Relaxed structures: SO3

A uniaxial stress strained SO3 along [001]. Positive strain is tensile. The atoms and the rest of the lattice relaxed, so that the only stress is the imposed one.

SO3 (P21/c), -2% uniaxial strain along [001], relaxed in r2SCAN+D3(BJ) (VASP):
{"group": "P2_1/c", "cell": {"a": 6.053, "b": 4.035, "c": 8.644, "beta": 109.43}, "sites": [["O", "4e", 0.0022, 0.7332, 0.1632], ["O", "4e", 0.2862, 0.689, 0.9419], ["O", "4e", 0.2967, 0.1514, 0.2028], ["S", "4e", 0.1807, 0.5181, 0.7946]]}

SO3 (P21/c), -2% uniaxial strain along [001], relaxed in rev-vdW-DF2 (VASP):
{"group": "P2_1/c", "cell": {"a": 6.127, "b": 4.076, "c": 8.753, "beta": 109.22}, "sites": [["O", "4e", 0.0023, 0.7325, 0.162], ["O", "4e", 0.2857, 0.6898, 0.9407], ["O", "4e", 0.2959, 0.1509, 0.202], ["S", "4e", 0.1806, 0.5187, 0.7941]]}

SO3 (P21/c), -1% uniaxial strain along [001], relaxed in r2SCAN+D3(BJ) (VASP):
{"group": "P2_1/c", "cell": {"a": 6.044, "b": 4.035, "c": 8.732, "beta": 109.6}, "sites": [["O", "4e", 0.0027, 0.7302, 0.1642], ["O", "4e", 0.2864, 0.6915, 0.941], ["O", "4e", 0.2977, 0.1483, 0.2042], ["S", "4e", 0.1811, 0.5209, 0.7948]]}

SO3 (P21/c), -1% uniaxial strain along [001], relaxed in rev-vdW-DF2 (VASP):
{"group": "P2_1/c", "cell": {"a": 6.119, "b": 4.076, "c": 8.842, "beta": 109.36}, "sites": [["O", "4e", 0.0026, 0.7299, 0.1629], ["O", "4e", 0.286, 0.6919, 0.9396], ["O", "4e", 0.2966, 0.1483, 0.2031], ["S", "4e", 0.1809, 0.5212, 0.7942]]}

SO3 (P21/c), +1% uniaxial strain along [001], relaxed in r2SCAN+D3(BJ) (VASP):
{"group": "P2_1/c", "cell": {"a": 6.024, "b": 4.037, "c": 8.908, "beta": 109.99}, "sites": [["O", "4e", 0.0033, 0.7228, 0.166], ["O", "4e", 0.2875, 0.6978, 0.9393], ["O", "4e", 0.2993, 0.141, 0.207], ["S", "4e", 0.182, 0.528, 0.7952]]}

SO3 (P21/c), +1% uniaxial strain along [001], relaxed in rev-vdW-DF2 (VASP):
{"group": "P2_1/c", "cell": {"a": 6.104, "b": 4.077, "c": 9.021, "beta": 109.84}, "sites": [["O", "4e", 0.0032, 0.7227, 0.1648], ["O", "4e", 0.2869, 0.6982, 0.9383], ["O", "4e", 0.2983, 0.141, 0.2062], ["S", "4e", 0.1818, 0.5282, 0.7947]]}

SO3 (P21/c), +2% uniaxial strain along [001], relaxed in r2SCAN+D3(BJ) (VASP):
{"group": "P2_1/c", "cell": {"a": 6.016, "b": 4.038, "c": 8.996, "beta": 110.2}, "sites": [["O", "4e", 0.0036, 0.7189, 0.1669], ["O", "4e", 0.288, 0.7012, 0.9385], ["O", "4e", 0.3002, 0.1372, 0.2083], ["S", "4e", 0.1824, 0.5318, 0.7954]]}

SO3 (P21/c), +2% uniaxial strain along [001], relaxed in rev-vdW-DF2 (VASP):
{"group": "P2_1/c", "cell": {"a": 6.095, "b": 4.078, "c": 9.11, "beta": 110.06}, "sites": [["O", "4e", 0.0034, 0.7185, 0.1657], ["O", "4e", 0.2875, 0.7018, 0.9374], ["O", "4e", 0.299, 0.137, 0.2075], ["S", "4e", 0.1822, 0.5321, 0.7949]]}

SO3 (P21/c), +2% uniaxial strain along [001], other dimensions held, relaxed in r2SCAN+D3(BJ) (VASP):
{"group": "P2_1/c", "cell": {"a": 6.046, "b": 4.037, "c": 8.996, "beta": 110.06}, "sites": [["O", "4e", 0.0037, 0.7208, 0.167], ["O", "4e", 0.2866, 0.6989, 0.9381], ["O", "4e", 0.2987, 0.139, 0.2079], ["S", "4e", 0.1815, 0.5297, 0.7951]]}

SO3 (P21/c), +2% uniaxial strain along [001], other dimensions held, relaxed in rev-vdW-DF2 (VASP):
{"group": "P2_1/c", "cell": {"a": 6.124, "b": 4.077, "c": 9.11, "beta": 109.9}, "sites": [["O", "4e", 0.0034, 0.719, 0.1657], ["O", "4e", 0.2864, 0.701, 0.9368], ["O", "4e", 0.2973, 0.1375, 0.2067], ["S", "4e", 0.1814, 0.5315, 0.7945]]}
